Relaxed structures: FePt

Hydrostatic pressure was applied to FePt. The atoms and the lattice relaxed at each pressure.

FePt (P4/mmm), at 5 GPa, spin-polarized, relaxed in PBE (VASP):
{"group": "P4/mmm", "cell": {"a": 2.705, "c": 3.737}, "sites": [["Fe", "1a", 0, 0, 0], ["Pt", "1d", 0.5, 0.5, 0.5]]}

FePt (P4/mmm), at 10 GPa, spin-polarized, relaxed in PBE (VASP):
{"group": "P4/mmm", "cell": {"a": 2.687, "c": 3.71}, "sites": [["Fe", "1a", 0, 0, 0], ["Pt", "1d", 0.5, 0.5, 0.5]]}

FePt (P4/mmm), at 20 GPa, spin-polarized, relaxed in PBE (VASP):
{"group": "P4/mmm", "cell": {"a": 2.655, "c": 3.665}, "sites": [["Fe", "1a", 0, 0, 0], ["Pt", "1d", 0.5, 0.5, 0.5]]}
